Computed properties of Mn2CoNiP2 (Pmn21)

The starting structure is that of MnNiP (Pnma), with half of the Ni replaced by Co in one ordered arrangement.

How was it computed?
VASP relaxed the cell in PBEsol, with PBE PAW potentials (P, Mn_pv, Co, Ni), a 500 eV cutoff, Gaussian smearing of 0.1 eV. A copy was also relaxed with the machine-learned potential MACE-MPA-0.

Computing times, on virtual CPUs of a shared Intel Xeon server
Method | k-points | One run
PBEsol (VASP) | 10×6×5 | 2.6 min on 8 CPUs
MACE-MPA-0 | n/a | under 1 s on 1 CPU
One run is the wall time to compute the 12-atom cell from scratch, at fixed geometry with those k-points, plus any analysis of its bands, orbitals and charges, which differs between methods.

The formation energy's elemental references include antiferromagnetic fcc Mn and orthorhombic P. The density of states is a broadened average over interpolated bands, and can be 20% or more from the value at the Fermi level itself. Bulk Mn2CoNiP2 was computed with parallel spins. At its relaxed geometry under PBEsol, one antiparallel start ends about 175 meV per magnetic atom higher, and no other order was tried.

Where are the atoms?
The crystal is orthorhombic, Pmn21 (No. 31), with a = 3.413 Å, b = 5.774 Å, c = 6.622 Å. Its sites are P 2a (0, 0.007, 0.872), 2a (0, 0.515, 0.628); Mn 2a (0, 0.285, 0.337), 2a (0, 0.778, 0.165); Co 2a (0, 0.893, 0.562); Ni 2a (0, 0.389, 0.935).

What does the calculation predict?
Property | PBEsol | MACE-MPA-0
Formation energy (eV/atom) | −0.678 | −0.638
Spin moment per atom (μB) | 0.85 | n/a
Volume per atom (Å³) | 10.88 | 11.33
Bulk modulus (GPa) | n/a | 130
Density of states within 0.4 eV of E_F (states/eV per atom) | 0.61 | n/a

It has no band gap in PBEsol, and the states at the Fermi level are mainly Mn d and Co d.

What is known of its stability?
At 0 K, MACE-MPA-0 finds no imaginary vibration in a supercell of 24 atoms.